Relaxed structures: Ga2Al3O8

In Ga2Al3O8, every O atom was replaced by S or Se. Each began in the structure of Ga2Al3O8, and the atoms and the lattice relaxed within its symmetry.

Ga2Al3O8 (C2/m), relaxed in optPBE-vdW (VASP):
{"group": "C2/m", "cell": {"a": 9.844, "b": 5.784, "c": 4.962, "beta": 111.69}, "sites": [["Al", "2a", 0, 0, 0], ["Al", "4h", 0, 0.2593, 0.5], ["Ga", "4i", 0.1841, 0.5, 0.1432], ["O", "4i", 0.11, 0, 0.7438], ["O", "4i", 0.1125, 0.5, 0.7339], ["O", "8j", 0.1095, 0.2354, 0.2563]]}

Ga2Al3O8 (C2/m), relaxed in LDA (SIESTA):
{"group": "C2/m", "cell": {"a": 9.639, "b": 5.682, "c": 4.875, "beta": 112.07}, "sites": [["Al", "2a", 0, 0, 0], ["Al", "4h", 0, 0.2586, 0.5], ["Ga", "4i", 0.1834, 0.5, 0.1452], ["O", "4i", 0.1099, 0, 0.7446], ["O", "4i", 0.1138, 0.5, 0.7351], ["O", "8j", 0.111, 0.2341, 0.2594]]}

Ga2Al3S8 (C2/m), relaxed in PBEsol (our DFT code):
{"group": "C2/m", "cell": {"a": 11.753, "b": 7.102, "c": 6.112, "beta": 110.92}, "sites": [["Al", "2a", 0, 0, 0], ["Al", "4h", 0, 0.2581, 0.5], ["Ga", "4i", 0.169, 0.5, 0.1176], ["S", "4i", 0.1154, 0, 0.7433], ["S", "4i", 0.127, 0.5, 0.7254], ["S", "8j", 0.1245, 0.2296, 0.266]]}

Ga2Al3S8 (C2/m), relaxed in HSE06 (our DFT code):
{"group": "C2/m", "cell": {"a": 11.806, "b": 7.131, "c": 6.131, "beta": 110.76}, "sites": [["Al", "2a", 0, 0, 0], ["Al", "4h", 0, 0.2579, 0.5], ["Ga", "4i", 0.1699, 0.5, 0.1187], ["S", "4i", 0.115, 0, 0.7434], ["S", "4i", 0.1246, 0.5, 0.7258], ["S", "8j", 0.1224, 0.2311, 0.2634]]}

Ga2Al3Se8 (C2/m), relaxed in PBEsol (our DFT code):
{"group": "C2/m", "cell": {"a": 12.42, "b": 7.5, "c": 6.462, "beta": 110.92}, "sites": [["Al", "2a", 0, 0, 0], ["Al", "4h", 0, 0.2576, 0.5], ["Ga", "4i", 0.1651, 0.5, 0.1135], ["Se", "4i", 0.1168, 0, 0.7437], ["Se", "4i", 0.1294, 0.5, 0.723], ["Se", "8j", 0.127, 0.2272, 0.2693]]}

Ga2Al3Se8 (C2/m), relaxed in optPBE-vdW (VASP):
{"group": "C2/m", "cell": {"a": 12.684, "b": 7.634, "c": 6.579, "beta": 110.77}, "sites": [["Al", "2a", 0, 0, 0], ["Al", "4h", 0, 0.2575, 0.5], ["Ga", "4i", 0.1652, 0.5, 0.1129], ["Se", "4i", 0.1162, 0, 0.7438], ["Se", "4i", 0.1276, 0.5, 0.7215], ["Se", "8j", 0.1255, 0.2275, 0.2677]]}

Ga2Al3Se8 (C2/m), relaxed in HSE06 (our DFT code):
{"group": "C2/m", "cell": {"a": 12.466, "b": 7.534, "c": 6.483, "beta": 110.73}, "sites": [["Al", "2a", 0, 0, 0], ["Al", "4h", 0, 0.2572, 0.5], ["Ga", "4i", 0.166, 0.5, 0.1142], ["Se", "4i", 0.1161, 0, 0.7437], ["Se", "4i", 0.1269, 0.5, 0.7234], ["Se", "8j", 0.125, 0.2289, 0.2663]]}

Ga2Al3Se8 (C2/m), relaxed in LDA (SIESTA):
{"group": "C2/m", "cell": {"a": 12.344, "b": 7.477, "c": 6.443, "beta": 110.96}, "sites": [["Al", "2a", 0, 0, 0], ["Al", "4h", 0, 0.2573, 0.5], ["Ga", "4i", 0.1647, 0.5, 0.1124], ["Se", "4i", 0.1171, 0, 0.7443], ["Se", "4i", 0.1299, 0.5, 0.7213], ["Se", "8j", 0.1275, 0.2262, 0.27]]}
